Relaxed structures: In2SeS

The amount of Bi in In2SeS was varied, by putting it in place of one Se atom (site 1 of 4) in cells of 48 and 16 atoms. In each cell the atoms and the lattice relaxed.

In2SeS (P3m1), relaxed in PBE+D3(BJ) (VASP):
{"group": "P3m1", "cell": {"a": 3.956, "c": 32.946}, "sites": [["In", "1a", 0, 0, 0.3314], ["In", "1a", 0, 0, 0.4162], ["In", "1a", 0, 0, 0.8391], ["In", "1a", 0, 0, 0.9239], ["In", "1c", "2/3", "1/3", 0.081], ["In", "1c", "2/3", "1/3", 0.166], ["In", "1c", "2/3", "1/3", 0.5816], ["In", "1c", "2/3", "1/3", 0.6662], ["S", "1a", 0, 0, 0.0466], ["S", "1a", 0, 0, 0.2007], ["S", "1c", "2/3", "1/3", 0.4509], ["S", "1c", "2/3", "1/3", 0.9585], ["Se", "1a", 0, 0, 0.5413], ["Se", "1a", 0, 0, 0.7067], ["Se", "1c", "2/3", "1/3", 0.2911], ["Se", "1c", "2/3", "1/3", 0.7987]]}

Bi substituting for Se (site 1 of 4) in In2SeS (P3m1), 8.33% Bi, spin-polarized, relaxed in PBE+D3(BJ) (VASP):
{"group": "P31m", "cell": {"a": 6.845, "c": 33.348}, "sites": [["Bi", "1a", 0, 0, 0.2784], ["In", "1a", 0, 0, 0.0769], ["In", "1a", 0, 0, 0.1608], ["In", "1a", 0, 0, 0.5839], ["In", "1a", 0, 0, 0.6675], ["In", "2b", "1/3", "2/3", 0.0778], ["In", "2b", "1/3", "2/3", 0.1619], ["In", "2b", "1/3", "2/3", 0.584], ["In", "2b", "1/3", "2/3", 0.6676], ["In", "3c", 0, 0.3205, 0.3365], ["In", "3c", 0, 0.3333, 0.8383], ["In", "3c", 0, 0.3333, 0.4204], ["In", "3c", 0, 0.3333, 0.9221], ["S", "1a", 0, 0, 0.455], ["S", "1a", 0, 0, 0.9565], ["S", "2b", "1/3", "2/3", 0.4549], ["S", "2b", "1/3", "2/3", 0.9564], ["S", "3c", 0, 0.3325, 0.1963], ["S", "3c", 0, 0.3341, 0.0435], ["Se", "1a", 0, 0, 0.7984], ["Se", "2b", "1/3", "2/3", 0.2968], ["Se", "2b", "1/3", "2/3", 0.7984], ["Se", "3c", 0, 0.3332, 0.7077], ["Se", "3c", 0, 0.3334, 0.5441]]}

Bi substituting for Se (site 1 of 4) in In2SeS (P3m1), 25% Bi, relaxed in PBE+D3(BJ) (VASP):
16
Lattice="3.9341 0 0 -1.967 3.407 0 0 0 33.8099" pbc="T T T"
S 1.967 1.136 1.386
In 0 2.271 2.524
In 0 2.271 5.327
S 1.967 1.136 6.503
Bi 0 2.271 9.61
In 1.967 1.136 11.564
In 1.967 1.136 14.36
S 0 2.271 15.521
Se 1.967 1.136 18.497
In 0 2.271 19.835
In 0 2.271 22.622
Se 1.967 1.136 23.97
Se 0 2.271 26.999
In 1.967 1.136 28.339
In 1.967 1.136 31.133
S 0 2.271 32.29

Bi substituting for Se (site 1 of 4) in In2SeS (P3m1), 25% Bi, relaxed in r2SCAN+D3(BJ) (VASP):
16
Lattice="3.9315 0 0 -1.9657 3.4047 0 0 0 34.1327" pbc="T T T"
S 1.966 1.135 1.424
In 0 2.27 2.544
In 0 2.27 5.339
S 1.966 1.135 6.486
Bi 0 2.27 9.793
In 1.966 1.135 11.71
In 1.966 1.135 14.495
S 0 2.27 15.635
Se 1.966 1.135 18.734
In 0 2.27 20.044
In 0 2.27 22.825
Se 1.966 1.135 24.144
Se 0 2.27 27.312
In 1.966 1.135 28.623
In 1.966 1.135 31.41
S 0 2.27 32.546
